Relaxed structures: PbSi9

Hydrostatic pressure was applied to PbSi9. The atoms and the lattice relaxed at each pressure.

PbSi9 (R3m), at 2 GPa, relaxed in PBE:
{"group": "R3m", "cell": {"a": 3.917, "c": 48.642}, "sites": [["Pb", "3a", 0, 0, 0.1483], ["Si", "3a", 0, 0, 0.0937], ["Si", "3a", 0, 0, 0.3003], ["Si", "3a", 0, 0, 0.3486], ["Si", "3a", 0, 0, 0.5068], ["Si", "3a", 0, 0, 0.5547], ["Si", "3a", 0, 0, 0.697], ["Si", "3a", 0, 0, 0.7455], ["Si", "3a", 0, 0, 0.9033], ["Si", "3a", 0, 0, 0.9518]]}

PbSi9 (R3m), at 4 GPa, relaxed in PBE:
{"group": "R3m", "cell": {"a": 3.886, "c": 48.301}, "sites": [["Pb", "3a", 0, 0, 0.8519], ["Si", "3a", 0, 0, 0.0482], ["Si", "3a", 0, 0, 0.0966], ["Si", "3a", 0, 0, 0.2545], ["Si", "3a", 0, 0, 0.303], ["Si", "3a", 0, 0, 0.4453], ["Si", "3a", 0, 0, 0.4931], ["Si", "3a", 0, 0, 0.6513], ["Si", "3a", 0, 0, 0.6997], ["Si", "3a", 0, 0, 0.9064]]}

PbSi9 (R3m), at 6 GPa, relaxed in PBE:
{"group": "R3m", "cell": {"a": 3.859, "c": 47.984}, "sites": [["Pb", "3a", 0, 0, 0.148], ["Si", "3a", 0, 0, 0.0936], ["Si", "3a", 0, 0, 0.3003], ["Si", "3a", 0, 0, 0.3487], ["Si", "3a", 0, 0, 0.5069], ["Si", "3a", 0, 0, 0.5548], ["Si", "3a", 0, 0, 0.697], ["Si", "3a", 0, 0, 0.7455], ["Si", "3a", 0, 0, 0.9034], ["Si", "3a", 0, 0, 0.9519]]}
